Relaxed structures: CdHgSSe

Films of CdHgSSe with (11-20) faces were cut to different thicknesses. Each has the bulk's composition, and bare surfaces. Indices refer to the conventional cell of the ordered crystal (P3m1). The in-plane lattice was held at the bulk's, and all atoms relaxed.

CdHgSSe (P3m1), relaxed in r2SCAN (VASP):
{"group": "P3m1", "cell": {"a": 4.269, "c": 6.975}, "sites": [["Cd", "1c", "2/3", "1/3", 0.9882], ["Hg", "1a", 0, 0, 0.5129], ["S", "1a", 0, 0, 0.8815], ["Se", "1c", "2/3", "1/3", 0.3715]]}

The (11-20) surface of CdHgSSe (P3m1), 4.2 Å film, relaxed in r2SCAN (VASP):
8
Lattice="6.9753 0 0 0 7.3943 0 0 0 15.1169" pbc="T T F"
Se 4.477 6.11 6.18
S 0.989 3.761 6.426
Cd 6.863 5.853 7.18
Hg 3.337 3.994 7.26
Hg 3.337 0.297 7.856
Cd 6.863 2.156 7.937
S 0.989 0.064 8.691
Se 4.477 2.413 8.937

The (11-20) surface of CdHgSSe (P3m1), 4.2 Å film, relaxed in PBEsol (VASP):
8
Lattice="6.9239 0 0 0 7.3332 0 0 0 15.1169" pbc="T T F"
Se 4.448 6.046 6.188
S 0.981 3.744 6.42
Cd 6.814 5.816 7.197
Hg 3.308 3.949 7.263
Hg 3.308 0.282 7.853
Cd 6.814 2.15 7.92
S 0.981 0.078 8.697
Se 4.448 2.38 8.928

The (11-20) surface of CdHgSSe (P3m1), 4.2 Å film, relaxed in LDA (SIESTA):
8
Lattice="6.8683 0 0 0 7.2642 0 0 0 15.1169" pbc="T T F"
Se 4.42 6.003 6.165
S 0.968 3.693 6.402
Cd 6.76 5.738 7.223
Hg 3.278 3.937 7.281
Hg 3.278 0.305 7.836
Cd 6.76 2.106 7.894
S 0.968 0.061 8.715
Se 4.42 2.371 8.952

The (11-20) surface of CdHgSSe (P3m1), 6.4 Å film, relaxed in r2SCAN (VASP):
12
Lattice="6.9753 0 0 0 7.3943 0 0 0 17.2338" pbc="T T F"
Se 4.423 6.386 6.246
S 0.887 3.512 6.443
Hg 3.208 4.201 6.836
Cd 6.821 5.703 6.927
Cd 0.209 2.336 8.617
Se 4.467 2.575 8.617
S 0.964 7.254 8.617
Hg 3.706 7.386 8.617
Cd 6.821 5.703 10.306
Hg 3.208 4.201 10.398
S 0.887 3.512 10.791
Se 4.423 6.386 10.988

The (11-20) surface of CdHgSSe (P3m1), 6.4 Å film, relaxed in PBEsol (VASP):
12
Lattice="6.9239 0 0 0 7.3332 0 0 0 17.2338" pbc="T T F"
Se 4.389 6.329 6.262
S 0.885 3.499 6.453
Hg 3.207 4.142 6.876
Cd 6.773 5.669 6.956
Cd 0.205 2.36 8.617
Se 4.432 2.513 8.617
S 0.956 7.231 8.617
Hg 3.627 7.285 8.617
Cd 6.773 5.669 10.278
Hg 3.207 4.142 10.358
S 0.885 3.499 10.781
Se 4.389 6.329 10.972

The (11-20) surface of CdHgSSe (P3m1), 6.4 Å film, relaxed in LDA (SIESTA):
12
Lattice="6.8683 0 0 0 7.2642 0 0 0 17.2338" pbc="T T F"
Se 4.346 6.299 6.248
S 0.862 3.458 6.458
Hg 3.175 4.112 6.929
Cd 6.705 5.608 6.989
Cd 0.229 2.351 8.617
Se 4.409 2.479 8.617
S 0.967 7.159 8.617
Hg 3.628 7.168 8.617
Cd 6.705 5.608 10.245
Hg 3.175 4.112 10.305
S 0.862 3.458 10.776
Se 4.346 6.299 10.985

The (11-20) surface of CdHgSSe (P3m1), 8.5 Å film, relaxed in r2SCAN (VASP):
16
Lattice="6.9753 0 0 0 7.3943 0 0 0 19.3507" pbc="T T F"
Se 4.413 6.291 6.146
S 0.879 3.607 6.45
Hg 3.231 4.147 6.971
Cd 6.775 5.753 7.054
Hg 3.538 0.007 8.364
Cd 0.16 2.393 8.532
Se 4.437 2.51 8.684
S 0.924 7.334 8.659
S 0.924 3.637 10.691
Se 4.437 6.207 10.667
Cd 0.16 6.09 10.818
Hg 3.538 3.704 10.987
Cd 6.775 2.056 12.297
Hg 3.231 0.45 12.379
S 0.879 7.304 12.901
Se 4.413 2.594 13.205

The (11-20) surface of CdHgSSe (P3m1), 8.5 Å film, relaxed in PBEsol (VASP):
16
Lattice="6.9239 0 0 0 7.3332 0 0 0 19.3507" pbc="T T F"
Se 4.384 6.243 6.174
S 0.873 3.582 6.471
Hg 3.211 4.11 6.997
Cd 6.727 5.71 7.089
Hg 3.505 7.31 8.398
Cd 0.157 2.393 8.548
Se 4.402 2.472 8.683
S 0.92 7.291 8.669
S 0.92 3.624 10.682
Se 4.402 6.138 10.667
Cd 0.157 6.06 10.803
Hg 3.505 3.643 10.952
Cd 6.727 2.043 12.261
Hg 3.211 0.444 12.354
S 0.873 7.249 12.879
Se 4.384 2.576 13.176

The (11-20) surface of CdHgSSe (P3m1), 8.5 Å film, relaxed in LDA (SIESTA):
16
Lattice="6.8683 0 0 0 7.2642 0 0 0 19.3507" pbc="T T F"
Se 4.345 6.19 6.153
S 0.865 3.562 6.503
Hg 3.181 4.105 7.124
Cd 6.64 5.646 7.162
Hg 3.477 7.206 8.384
Cd 0.174 2.383 8.555
Se 4.381 2.419 8.728
S 0.922 7.231 8.689
Se 4.381 6.051 10.623
S 0.922 3.599 10.662
Cd 0.174 6.015 10.795
Hg 3.477 3.574 10.966
Hg 3.181 0.473 12.226
Cd 6.64 2.014 12.189
S 0.865 7.194 12.848
Se 4.345 2.558 13.198
